Relaxed structures: KIr4O8

One point defect at a time was put into KIr4O8: O vacancy (site 2 of 2); Ir vacancy; B interstitial. The perfect cell has 26 atoms. Its lattice was held, and the atoms relaxed.

KIr4O8 (I4/m), relaxed in PBE (Quantum ESPRESSO):
{"group": "I4/m", "cell": {"a": 10.064, "c": 3.206}, "sites": [["Ir", "8h", 0.1483, 0.3329, 0.5], ["K", "2b", 0, 0, 0.5], ["O", "8h", 0.0472, 0.6606, 0.5], ["O", "8h", 0.15, 0.2014, 0]]}

A neutral O vacancy (site 2 of 2) in KIr4O8 (I4/m), 26-atom cell, relaxed in PBE (Quantum ESPRESSO):
25
Lattice="0 0 -6.4117 -5.0319 5.0319 1.6029 5.0319 5.0319 1.6029" pbc="T T T"
Ir 1.648 3.253 -4.809
O -2.99 3.494 -4.813
O -0.438 3.462 -4.808
O 1.478 1.976 -3.21
Ir -1.669 3.553 -3.207
O 1.704 4.518 -3.213
K 4.96 5.095 -3.186
O -1.643 5.526 -3.206
Ir 1.675 6.499 -3.213
Ir -1.542 6.763 -1.677
Ir 1.497 3.325 -1.602
O -3.003 3.501 -1.601
O -0.466 3.455 -1.602
O 0.435 6.647 -1.633
O 2.984 6.572 -1.59
O 1.473 1.979 0.004
Ir -1.662 3.571 -0.002
O 1.684 4.525 0.007
O -1.585 5.541 0.002
Ir 1.645 6.515 0.007
O -1.518 8.055 0
O 2.985 6.563 1.588
O 0.441 6.663 1.632
K -0.002 10.008 1.587
Ir -1.547 6.767 1.679

A neutral Ir vacancy in KIr4O8 (I4/m), 26-atom cell, relaxed in PBE (Quantum ESPRESSO):
25
Lattice="0 0 -6.4117 -5.0319 5.0319 1.6029 5.0319 5.0319 1.6029" pbc="T T T"
K 0.111 0.215 -4.855
Ir 1.574 3.348 -4.825
O -2.947 3.503 -4.804
O -0.452 3.491 -4.812
O 1.52 2.054 -3.202
Ir -1.632 3.569 -3.199
O 1.517 4.557 -3.211
Ir 1.67 6.522 -3.241
O -1.69 5.443 -3.02
O -1.548 8.163 -2.983
Ir 1.537 3.342 -1.573
O -2.942 3.447 -1.601
O -0.446 3.432 -1.592
O 0.473 6.642 -1.593
O 2.985 6.592 -1.631
Ir -1.478 6.72 -1.592
O -1.707 5.45 -0.162
O -1.575 8.164 -0.216
O 1.383 2.181 0.014
Ir -1.637 3.581 0
O 1.67 4.565 -0.002
Ir 1.698 6.503 0.028
O 3.023 6.559 1.621
O 0.531 6.654 1.587
K -0.147 9.418 1.587

A neutral B interstitial in KIr4O8 (I4/m), 26-atom cell, relaxed in PBE (Quantum ESPRESSO):
27
Lattice="0 0 -6.4117 -5.0319 5.0319 1.6029 5.0319 5.0319 1.6029" pbc="T T T"
Ir 1.411 3.395 -4.857
O -0.552 3.412 -4.848
O -3.07 3.577 -4.829
O 1.502 4.621 -3.268
Ir 1.66 6.613 -3.304
O 1.485 2.101 -3.248
Ir -1.73 3.556 -3.244
O -1.63 5.502 -3.249
O -1.669 7.955 -3.24
O -3.049 3.549 -1.651
O 0.426 6.687 -1.654
O -0.541 3.404 -1.642
Ir 1.433 3.417 -1.64
O 2.93 6.589 -1.641
Ir -1.536 6.686 -1.644
K 0.041 9.716 -1.298
O 1.513 2.106 -0.054
K -4.368 5.188 -0.132
Ir -1.805 3.38 -0.032
O 1.498 4.607 -0.023
O -1.616 5.477 -0.036
Ir 1.652 6.591 0.011
O -1.596 8.014 -0.037
O 4.086 5.38 1.516
B 3.244 6.301 1.547
Ir -1.536 6.706 1.565
O 0.408 6.72 1.565
